Relaxed structures: Sr3Ca3Au2Hg2

Biaxial strain was applied to Sr3Ca3Au2Hg2 in the (001) plane. Positive strain is tensile. Indices refer to the conventional cell of the ordered crystal (Amm2). The atoms and the rest of the lattice relaxed, so that the only stress is the imposed one.

Sr3Ca3Au2Hg2 (Amm2), -1% biaxial strain in the (001) plane, relaxed in PBEsol (Quantum ESPRESSO):
{"group": "Amm2", "cell": {"a": 4.263, "b": 11.667, "c": 12.07}, "sites": [["Au", "4d", 0, 0.1277, 0.0093], ["Ca", "2b", 0.5, 0, 0.1544], ["Ca", "4d", 0, 0.2468, 0.245], ["Hg", "2a", 0, 0, 0.3555], ["Hg", "2a", 0, 0, 0.6371], ["Sr", "2b", 0.5, 0, 0.849], ["Sr", "4e", 0.5, 0.1693, 0.4976]]}

Sr3Ca3Au2Hg2 (Amm2), +1% biaxial strain in the (001) plane, relaxed in PBEsol (Quantum ESPRESSO):
{"group": "Amm2", "cell": {"a": 4.35, "b": 11.903, "c": 11.835}, "sites": [["Au", "4d", 0, 0.1277, 0.0079], ["Ca", "2b", 0.5, 0, 0.1551], ["Ca", "4d", 0, 0.2468, 0.2466], ["Hg", "2a", 0, 0, 0.3571], ["Hg", "2a", 0, 0, 0.6347], ["Sr", "2b", 0.5, 0, 0.8475], ["Sr", "4e", 0.5, 0.1707, 0.4983]]}

Sr3Ca3Au2Hg2 (Amm2), +2% biaxial strain in the (001) plane, relaxed in PBEsol (Quantum ESPRESSO):
{"group": "Amm2", "cell": {"a": 4.393, "b": 12.02, "c": 11.722}, "sites": [["Au", "4d", 0, 0.1278, 0.0074], ["Ca", "2b", 0.5, 0, 0.1558], ["Ca", "4d", 0, 0.247, 0.2471], ["Hg", "2a", 0, 0, 0.3575], ["Hg", "2a", 0, 0, 0.6337], ["Sr", "2b", 0.5, 0, 0.847], ["Sr", "4e", 0.5, 0.1712, 0.4985]]}

Sr3Ca3Au2Hg2 (Amm2), +2% biaxial strain in the (001) plane, other dimensions held, relaxed in PBEsol (Quantum ESPRESSO):
{"group": "Amm2", "cell": {"a": 4.393, "b": 12.02, "c": 11.948}, "sites": [["Au", "4d", 0, 0.127, 0.0086], ["Ca", "2b", 0.5, 0, 0.1549], ["Ca", "4d", 0, 0.2462, 0.2457], ["Hg", "2a", 0, 0, 0.3572], ["Hg", "2a", 0, 0, 0.6348], ["Sr", "2b", 0.5, 0, 0.8481], ["Sr", "4e", 0.5, 0.1711, 0.4982]]}
